MgScCu2Ag2 (Imm2)

MgScCu2Ag2 was built from MgScCu4 (F-43m) by replacing 50% of the Cu by Ag in an ordered pattern.

We optimised the atoms and lattice with plane-wave r2SCAN in our DFT code, keeping the symmetry. For comparison we relaxed it with the hybrid HSE06 (our DFT code), PBEsol (our DFT code) and the machine-learned potential PET-OMat-S.

Computing times, on virtual CPUs of a shared AMD EPYC server
Method | k-points | One run
r2SCAN (our DFT code) | 9×9×9 | 2.4 min on 1 CPU
r2SCAN (VASP) | 9×9×9 | not given
PBEsol (our DFT code) | 9×9×9 | 1.7 min on 1 CPU
r2SCAN+D3(BJ)-ATM+SOC (our DFT code) | 9×9×9 | 2.5 min on 2 CPUs
r2SCAN-L (VASP) | 9×9×9 | not given
N12-SX (VASP) | 8×8×8 | not given
HSE06 (our DFT code) | 7×7×7 | 70 s on 6 CPUs
PET-OMat-S | n/a | under 1 s on 1 CPU
One run is the wall time to compute the 6-atom cell from scratch, at fixed geometry with those k-points, plus any analysis of its bands, orbitals and charges, which differs between methods. N12-SX (VASP) takes its exact exchange from every second k-point along each axis.

HSE06 tends to make a metal's bands too wide and its moments too large, so a GGA is often nearer to measurement. The density of states is a broadened average over interpolated bands, and can be 20% or more from the value at the Fermi level itself. The k-mesh alone can make changes of about 3% in the density of states, so its trend here is hardly resolved.

The crystal is orthorhombic, Imm2 (No. 44), with a = 5.087 Å, b = 5.413 Å, c = 7.284 Å. Its sites are Mg 2b (1/2, 0, 0.257); Sc 2a (0, 0, 0.992); Ag 4d (0, 0.249, 0.376); Cu 4c (0.250, 0, 0.625).

Formation energy (eV/atom): r2SCAN gives −0.133, HSE06 gives −0.142, PBEsol gives −0.162, PET-OMat-S gives −0.148
Volume per atom (Å³): r2SCAN gives 16.71, HSE06 gives 17.18, PBEsol gives 16.36, PET-OMat-S gives 17.09
Bulk modulus (GPa): HSE06 gives 88, PBEsol gives 104, PET-OMat-S gives 86
Density of states within 0.4 eV of E_F (states/eV per atom): r2SCAN gives 0.49, HSE06 gives 0.42, PBEsol gives 0.53
Shear modulus (GPa): HSE06 gives 43, PBEsol gives 45, PET-OMat-S gives 33
Debye temperature from elasticity (K): HSE06 gives 329, PBEsol gives 335, PET-OMat-S gives 289

It has no band gap in r2SCAN. It has none in N12-SX or HSE06 either.

At 0 K, r2SCAN finds no imaginary vibration at the zone centre. Its r2SCAN energy of mixing from MgScCu4 and MgScAg4 in the F-43m structure is +40 meV/atom.